Relaxed structures: Zr3ZnO

Films of Zr3ZnO with (110) faces were cut to different thicknesses. Each has the bulk's composition, and bare surfaces. Indices refer to the conventional cell of the ordered crystal (Cmcm). The in-plane lattice was held at the bulk's, and all atoms relaxed.

The (110) surface of Zr3ZnO (Cmcm), 6.5 Å film, relaxed in r2SCAN:
20
Lattice="8.8538 0 0 0 5.8689 0 0 0 18.6165" pbc="T T F"
Zn 2.213 3.917 6.694
Zr 4.883 5.04 6.732
Zr 8.398 5.04 6.732
Zr 6.64 1.532 7.697
O 4.465 0.96 7.794
O 8.815 0.96 7.794
Zr 2.213 0.532 7.946
Zn 6.64 4.095 8.5
Zr 0.453 2.972 8.731
Zr 3.974 2.972 8.731
Zr 4.88 5.852 9.886
Zr 8.401 5.852 9.886
Zn 2.213 4.729 10.117
Zr 6.64 2.423 10.67
O 0.038 1.996 10.822
O 4.388 1.996 10.822
Zr 2.213 1.424 10.919
Zr 0.456 3.784 11.885
Zr 3.971 3.784 11.885
Zn 6.64 4.907 11.922

The (110) surface of Zr3ZnO (Cmcm), 6.5 Å film, relaxed in PBEsol:
20
Lattice="8.7786 0 0 0 5.8124 0 0 0 18.6165" pbc="T T F"
Zn 2.195 3.822 6.727
Zr 4.858 4.971 6.765
Zr 8.31 4.971 6.765
Zr 6.584 1.495 7.727
O 4.421 0.95 7.783
O 8.747 0.95 7.783
Zr 2.195 0.545 7.905
Zn 6.584 4.055 8.567
Zr 0.441 2.92 8.729
Zr 3.948 2.92 8.729
Zr 4.83 0.006 9.888
Zr 8.337 0.006 9.888
Zn 2.195 4.684 10.049
Zr 6.584 2.382 10.711
O 0.032 1.976 10.833
O 4.358 1.976 10.833
Zr 2.195 1.431 10.89
Zr 0.469 3.768 11.851
Zr 3.92 3.768 11.851
Zn 6.584 4.917 11.889

The (110) surface of Zr3ZnO (Cmcm), 9.7 Å film, relaxed in r2SCAN:
30
Lattice="8.8538 0 0 0 5.8689 0 0 0 21.8441" pbc="T T F"
Zn 2.213 3.878 6.745
Zr 4.956 4.961 6.726
Zr 8.325 4.961 6.726
Zr 6.64 1.632 7.569
O 4.485 0.932 7.694
O 8.795 0.932 7.694
Zr 2.213 0.522 7.855
Zn 6.64 4.114 8.654
Zr 0.433 2.916 8.776
Zr 3.994 2.916 8.776
Zr 4.846 0.093 9.751
Zr 8.434 0.093 9.751
Zn 2.213 4.727 10.088
Zr 6.64 2.452 10.823
O 0 1.97 10.922
O 4.427 1.97 10.922
Zr 2.213 1.488 11.021
Zn 6.64 5.082 11.757
Zr 0.42 3.847 12.093
Zr 4.007 3.847 12.093
Zr 4.86 1.024 13.068
Zr 8.421 1.024 13.068
Zn 2.213 5.695 13.19
Zr 6.64 3.418 13.989
O 0.059 3.008 14.15
O 4.368 3.008 14.15
Zr 2.213 2.308 14.275
Zn 6.64 0.062 15.099
Zr 0.529 4.848 15.118
Zr 3.898 4.848 15.118

The (110) surface of Zr3ZnO (Cmcm), 9.7 Å film, relaxed in PBEsol:
30
Lattice="8.7786 0 0 0 5.8124 0 0 0 21.8441" pbc="T T F"
Zn 2.195 3.798 6.762
Zr 4.926 4.894 6.773
Zr 8.242 4.894 6.773
Zr 6.584 1.601 7.604
O 4.441 0.924 7.703
O 8.727 0.924 7.703
Zr 2.195 0.503 7.862
Zn 6.584 4.075 8.714
Zr 0.43 2.873 8.779
Zr 3.96 2.873 8.779
Zr 4.796 0.104 9.768
Zr 8.372 0.104 9.768
Zn 2.195 4.677 10.099
Zr 6.584 2.401 10.839
O 0 1.951 10.922
O 4.389 1.951 10.922
Zr 2.195 1.501 11.005
Zn 6.584 5.037 11.745
Zr 0.407 3.798 12.076
Zr 3.983 3.798 12.076
Zr 4.819 1.029 13.065
Zr 8.349 1.029 13.065
Zn 2.195 5.639 13.13
Zr 6.584 3.399 13.982
O 0.052 2.979 14.141
O 4.338 2.979 14.141
Zr 2.195 2.301 14.24
Zn 6.584 0.104 15.083
Zr 0.536 4.821 15.071
Zr 3.853 4.821 15.071

The (110) surface of Zr3ZnO (Cmcm), 12.9 Å film, relaxed in r2SCAN:
40
Lattice="8.8538 0 0 0 5.8689 0 0 0 25.0717" pbc="T T F"
Zn 2.213 3.866 6.714
Zr 4.902 4.98 6.707
Zr 8.379 4.98 6.707
Zr 6.64 1.591 7.578
O 4.475 0.931 7.708
O 8.805 0.931 7.708
Zr 2.213 0.493 7.889
Zn 6.64 4.112 8.527
Zr 0.437 2.915 8.745
Zr 3.99 2.915 8.745
Zr 4.875 0.06 9.763
Zr 8.406 0.06 9.763
Zn 2.213 4.69 10.104
Zr 6.64 2.506 10.717
O 4.435 1.978 10.895
O 8.846 1.978 10.895
Zr 2.213 1.476 10.982
Zn 6.64 5.084 11.8
Zr 0.408 3.856 12.123
Zr 4.019 3.856 12.123
Zr 4.835 1.069 12.949
Zr 8.446 1.069 12.949
Zn 2.213 5.71 13.272
Zr 6.64 3.449 14.089
O 0.008 2.947 14.177
O 4.419 2.947 14.177
Zr 2.213 2.419 14.355
Zn 6.64 0.235 14.967
Zr 0.448 4.866 15.308
Zr 3.979 4.866 15.308
Zr 4.864 2.01 16.327
Zr 8.417 2.01 16.327
Zn 2.213 0.813 16.545
Zr 6.64 4.432 17.183
O 0.048 3.994 17.364
O 4.379 3.994 17.364
Zr 2.213 3.334 17.494
Zn 6.64 1.059 18.358
Zr 0.475 5.814 18.364
Zr 3.952 5.814 18.364

The (110) surface of Zr3ZnO (Cmcm), 12.9 Å film, relaxed in PBEsol:
40
Lattice="8.7786 0 0 0 5.8124 0 0 0 25.0717" pbc="T T F"
Zn 2.195 3.795 6.759
Zr 4.864 4.922 6.769
Zr 8.304 4.922 6.769
Zr 6.584 1.559 7.634
O 4.429 0.928 7.736
O 8.739 0.928 7.736
Zr 2.195 0.492 7.916
Zn 6.584 4.075 8.591
Zr 0.434 2.876 8.78
Zr 3.955 2.876 8.78
Zr 4.831 0.064 9.794
Zr 8.337 0.064 9.794
Zn 2.195 4.647 10.126
Zr 6.584 2.469 10.742
O 4.395 1.966 10.91
O 8.773 1.966 10.91
Zr 2.195 1.481 10.99
Zn 6.584 5.029 11.804
Zr 0.404 3.816 12.128
Zr 3.986 3.816 12.128
Zr 4.793 1.062 12.944
Zr 8.375 1.062 12.944
Zn 2.195 5.661 13.268
Zr 6.584 3.397 14.082
O 0.006 2.911 14.162
O 4.383 2.911 14.162
Zr 2.195 2.409 14.33
Zn 6.584 0.23 14.946
Zr 0.442 4.814 15.278
Zr 3.948 4.814 15.278
Zr 4.823 2.001 16.292
Zr 8.345 2.001 16.292
Zn 2.195 0.803 16.481
Zr 6.584 4.385 17.156
O 0.039 3.949 17.336
O 4.35 3.949 17.336
Zr 2.195 3.319 17.438
Zn 6.584 1.082 18.313
Zr 0.475 5.768 18.303
Zr 3.915 5.768 18.303
